Relaxed structures: CsO

A uniaxial stress strained CsO along [001]. Positive strain is tensile. The atoms and the rest of the lattice relaxed, so that the only stress is the imposed one.

CsO (Immm), relaxed in PBE (CP2K):
{"group": "Immm", "cell": {"a": 4.434, "b": 6.655, "c": 7.718}, "sites": [["Cs", "4i", 0, 0, 0.2566], ["O", "4g", 0, 0.3849, 0]]}

CsO (Immm), +1% uniaxial strain along [001], relaxed in PBEsol (VASP):
{"group": "Immm", "cell": {"a": 4.275, "b": 6.348, "c": 7.522}, "sites": [["Cs", "4i", 0, 0, 0.2551], ["O", "4g", 0, 0.3824, 0]]}

CsO (Immm), +1% uniaxial strain along [001], relaxed in PBE (CP2K):
{"group": "Immm", "cell": {"a": 4.425, "b": 6.653, "c": 7.788}, "sites": [["Cs", "4i", 0, 0, 0.2576], ["O", "4g", 0, 0.3848, 0]]}

CsO (Immm), +2% uniaxial strain along [001], relaxed in PBEsol (VASP):
{"group": "Immm", "cell": {"a": 4.263, "b": 6.338, "c": 7.597}, "sites": [["Cs", "4i", 0, 0, 0.2562], ["O", "4g", 0, 0.3821, 0]]}

CsO (Immm), +2% uniaxial strain along [001], relaxed in PBE (CP2K):
{"group": "Immm", "cell": {"a": 4.416, "b": 6.648, "c": 7.865}, "sites": [["Cs", "4i", 0, 0, 0.259], ["O", "4g", 0, 0.3847, 0]]}

CsO (Immm), +3% uniaxial strain along [001], relaxed in PBEsol (VASP):
{"group": "Immm", "cell": {"a": 4.252, "b": 6.328, "c": 7.671}, "sites": [["Cs", "4i", 0, 0, 0.2574], ["O", "4g", 0, 0.3819, 0]]}

CsO (Immm), +3% uniaxial strain along [001], relaxed in PBE (CP2K):
{"group": "Immm", "cell": {"a": 4.408, "b": 6.643, "c": 7.942}, "sites": [["Cs", "4i", 0, 0, 0.2605], ["O", "4g", 0, 0.3846, 0]]}

CsO (Immm), +3% uniaxial strain along [001], other dimensions held, relaxed in PBEsol (VASP):
{"group": "Immm", "cell": {"a": 4.285, "b": 6.364, "c": 7.671}, "sites": [["Cs", "4i", 0, 0, 0.2583], ["O", "4g", 0, 0.3825, 0]]}

CsO (Immm), +3% uniaxial strain along [001], other dimensions held, relaxed in PBE (CP2K):
{"group": "Immm", "cell": {"a": 4.45, "b": 6.64, "c": 7.942}, "sites": [["Cs", "4i", 0, 0, 0.2614], ["O", "4g", 0, 0.3845, 0]]}
